Relaxed structures: Sr4SSe3

In Sr4SSe3, every S atom was replaced by O or Te. Each began in the structure of Sr4SSe3, and the atoms and the lattice relaxed within its symmetry.

Sr4SSe3 (R-3m), relaxed in r2SCAN (our DFT code):
{"group": "R-3m", "cell": {"a": 4.394, "c": 43.081}, "sites": [["S", "3b", 0, 0, 0.5], ["Se", "3a", 0, 0, 0], ["Se", "6c", 0, 0, 0.2487], ["Sr", "6c", 0, 0, 0.127], ["Sr", "6c", 0, 0, 0.3757]]}

Sr4SSe3 (R-3m), relaxed in optPBE-vdW (VASP):
{"group": "R-3m", "cell": {"a": 4.416, "c": 43.295}, "sites": [["S", "3b", 0, 0, 0.5], ["Se", "3a", 0, 0, 0], ["Se", "6c", 0, 0, 0.2486], ["Sr", "6c", 0, 0, 0.1271], ["Sr", "6c", 0, 0, 0.3757]]}

Sr4SSe3 (R-3m), relaxed in r2SCAN+D3(BJ) (our DFT code):
{"group": "R-3m", "cell": {"a": 4.369, "c": 42.827}, "sites": [["S", "3b", 0, 0, 0.5], ["Se", "3a", 0, 0, 0], ["Se", "6c", 0, 0, 0.2486], ["Sr", "6c", 0, 0, 0.127], ["Sr", "6c", 0, 0, 0.3757]]}

Sr4OSe3 (R-3m), unstable to distortion according to a learned potential, relaxed in PBEsol (our DFT code):
{"group": "R-3m", "cell": {"a": 4.171, "c": 41.504}, "sites": [["O", "3b", 0, 0, 0.5], ["Se", "3a", 0, 0, 0], ["Se", "6c", 0, 0, 0.2438], ["Sr", "6c", 0, 0, 0.1343], ["Sr", "6c", 0, 0, 0.3781]]}

Sr4OSe3 (R-3m), unstable to distortion according to a learned potential, relaxed in optPBE-vdW (VASP):
{"group": "R-3m", "cell": {"a": 4.249, "c": 42.193}, "sites": [["O", "3b", 0, 0, 0.5], ["Se", "3a", 0, 0, 0], ["Se", "6c", 0, 0, 0.2439], ["Sr", "6c", 0, 0, 0.1341], ["Sr", "6c", 0, 0, 0.3781]]}

Sr4OSe3 (R-3m), unstable to distortion according to a learned potential, relaxed in r2SCAN+D3(BJ) (our DFT code):
{"group": "R-3m", "cell": {"a": 4.2, "c": 41.636}, "sites": [["O", "3b", 0, 0, 0.5], ["Se", "3a", 0, 0, 0], ["Se", "6c", 0, 0, 0.2436], ["Sr", "6c", 0, 0, 0.1344], ["Sr", "6c", 0, 0, 0.3782]]}

Sr4TeSe3 (R-3m), relaxed in PBEsol (our DFT code):
{"group": "R-3m", "cell": {"a": 4.449, "c": 43.725}, "sites": [["Se", "3a", 0, 0, 0], ["Se", "6c", 0, 0, 0.2526], ["Sr", "6c", 0, 0, 0.1211], ["Sr", "6c", 0, 0, 0.3737], ["Te", "3b", 0, 0, 0.5]]}

Sr4TeSe3 (R-3m), relaxed in optPBE-vdW (VASP):
{"group": "R-3m", "cell": {"a": 4.53, "c": 44.501}, "sites": [["Se", "3a", 0, 0, 0], ["Se", "6c", 0, 0, 0.2525], ["Sr", "6c", 0, 0, 0.1211], ["Sr", "6c", 0, 0, 0.3737], ["Te", "3b", 0, 0, 0.5]]}

Sr4TeSe3 (R-3m), relaxed in r2SCAN+D3(BJ) (our DFT code):
{"group": "R-3m", "cell": {"a": 4.481, "c": 44.017}, "sites": [["Se", "3a", 0, 0, 0], ["Se", "6c", 0, 0, 0.2526], ["Sr", "6c", 0, 0, 0.1211], ["Sr", "6c", 0, 0, 0.3737], ["Te", "3b", 0, 0, 0.5]]}
